Relaxed structures: RbSnCl3

One point defect at a time was put into RbSnCl3: Sn-on-Cl antisite; Rb vacancy. The perfect cell has 30 atoms. Its lattice was held, and the atoms relaxed.

RbSnCl3 (R-3), relaxed in r2SCAN:
{"group": "R-3", "cell": {"a": 8.18, "c": 19.375}, "sites": [["Cl", "18f", 0.0141, 0.2599, 0.7357], ["Rb", "6c", 0, 0, 0.1289], ["Sn", "6c", 0, 0, 0.3432]]}

RbSnCl3 (R-3), relaxed in PBEsol:
{"group": "R-3", "cell": {"a": 7.879, "c": 19.979}, "sites": [["Cl", "18f", 0.0035, 0.738, 0.262], ["Rb", "6c", 0, 0, 0.1334], ["Sn", "6c", 0, 0, 0.3414]]}

A neutral Sn-on-Cl antisite in RbSnCl3 (R-3), 30-atom cell, spin-polarized, relaxed in r2SCAN:
30
Lattice="-4.09 7.0842 0 4.09 7.0842 0 0 0 -19.375" pbc="T T T"
Sn -0.068 9.335 -19.373
Sn -0.079 4.599 -18.813
Cl -0.994 7.479 -17.895
Rb 3.994 6.954 -17.797
Cl 1.91 9.484 -17.808
Cl -1.251 10.968 -17.841
Cl 1.873 6.588 -15.307
Rb -0.272 9.16 -15.18
Cl 1.048 12.273 -14.981
Cl 0.472 1.649 -14.775
Sn 3.756 6.709 -13.655
Sn 0.313 5.123 -12.785
Cl -0.859 7.414 -12.453
Sn 2.713 5.953 -11.11
Cl -0.64 4.117 -10.58
Rb 0.611 9.532 -10.491
Cl -1.971 9.205 -7.98
Cl 1.141 7.639 -7.825
Cl 0.924 11.162 -7.677
Rb 0.032 4.593 -7.526
Sn -0.004 14.046 -6.832
Sn -0.088 9.277 -6.303
Cl -0.624 1.936 -5.292
Cl 2.63 5.411 -5.268
Cl -1.993 6.566 -5.268
Rb -0.043 4.61 -3.463
Rb -0.043 14.06 -2.745
Cl 0.56 2.562 -0.988
Cl -2.16 5.033 -1.01
Cl 1.379 6.172 -0.981

A neutral Sn-on-Cl antisite in RbSnCl3 (R-3), 30-atom cell, spin-polarized, relaxed in PBEsol:
30
Lattice="-3.9396 6.8236 0 3.9396 6.8236 0 0 0 -19.9794" pbc="T T T"
Sn -0.084 4.382 -19.587
Cl -0.912 7.077 -18.441
Cl 1.905 9.169 -18.398
Cl -1.292 10.551 -18.415
Rb 3.847 6.663 -18.024
Rb -0.217 8.839 -15.733
Cl 1.853 6.314 -15.487
Cl -2.777 5.029 -15.286
Cl 0.455 1.778 -15.175
Sn -0.105 13.418 -13.873
Sn 0.307 5.079 -13.084
Cl -1.079 7.293 -12.88
Sn 2.622 5.854 -11.352
Cl -0.508 4.088 -10.799
Rb 0.571 9.218 -10.841
Cl 1.174 7.317 -8.195
Cl -1.991 8.716 -8.235
Cl 0.809 10.793 -8.039
Rb 0.004 4.379 -7.706
Sn -0.028 13.493 -7.069
Sn -0.073 8.886 -6.558
Cl -0.808 1.861 -5.472
Cl 2.532 5.013 -5.467
Cl -1.84 6.356 -5.457
Rb -0.057 4.391 -3.593
Rb -0.067 13.491 -2.945
Cl 0.753 2.404 -1.179
Cl -2.208 4.643 -1.193
Cl 1.23 6.093 -1.168
Sn -0.077 8.943 -0.036

A neutral Rb vacancy in RbSnCl3 (R-3), 30-atom cell, spin-polarized, relaxed in r2SCAN:
29
Lattice="-4.09 7.0842 0 4.09 7.0842 0 0 0 -19.375" pbc="T T T"
Rb 0 0 -19.279
Sn 0 4.723 -19.067
Cl -1.153 7.734 -17.97
Cl 2.059 9.302 -17.97
Cl -0.905 11.3 -17.97
Rb 0 9.446 -15.441
Cl 1.993 7.595 -13.444
Cl -2.599 8.645 -13.444
Cl 0.606 12.096 -13.444
Sn 0 4.723 -12.387
Sn 0 0 -12.15
Rb 0 9.446 -11.047
Cl -0.765 2.821 -10.876
Cl 2.029 5.011 -10.876
Cl -1.264 6.336 -10.876
Cl 1.267 7.834 -8.323
Cl -2.03 9.154 -8.323
Cl 0.762 11.349 -8.323
Rb 0 4.723 -8.154
Sn 0 0 -7.047
Sn 0 9.446 -6.813
Cl -0.604 2.072 -5.754
Cl 2.597 5.525 -5.754
Cl -1.993 6.571 -5.754
Rb 0 4.723 -3.753
Cl 0.899 2.864 -1.225
Cl -2.059 4.874 -1.225
Cl 1.16 6.431 -1.225
Sn 0 9.446 -0.128

A neutral Rb vacancy in RbSnCl3 (R-3), 30-atom cell, spin-polarized, relaxed in PBEsol (doubtful):
29
Lattice="-3.9396 6.8236 0 3.9396 6.8236 0 0 0 -19.9794" pbc="T T T"
Rb 0 0 -19.885
Sn 0 4.549 -19.682
Cl -1.068 7.327 -18.509
Cl 2.068 9.059 -18.509
Cl -1 10.908 -18.509
Rb 0 9.098 -15.995
Cl 1.774 7.239 -13.898
Cl -2.497 8.491 -13.898
Cl 0.723 11.564 -13.898
Sn 0 4.549 -12.794
Sn 0 0 -12.608
Rb 0 9.098 -11.358
Cl -0.67 2.622 -11.221
Cl 2.004 4.932 -11.221
Cl -1.334 6.093 -11.221
Cl 1.34 7.556 -8.572
Cl -2.005 8.709 -8.572
Cl 0.666 11.029 -8.572
Rb 0 4.549 -8.436
Sn 0 0 -7.193
Sn 0 9.098 -6.998
Cl -0.719 2.086 -5.902
Cl 2.492 5.158 -5.902
Cl -1.773 6.403 -5.902
Rb 0 4.549 -3.797
Cl 0.998 2.737 -1.287
Cl -2.069 4.59 -1.287
Cl 1.07 6.32 -1.287
Sn 0 9.098 -0.114
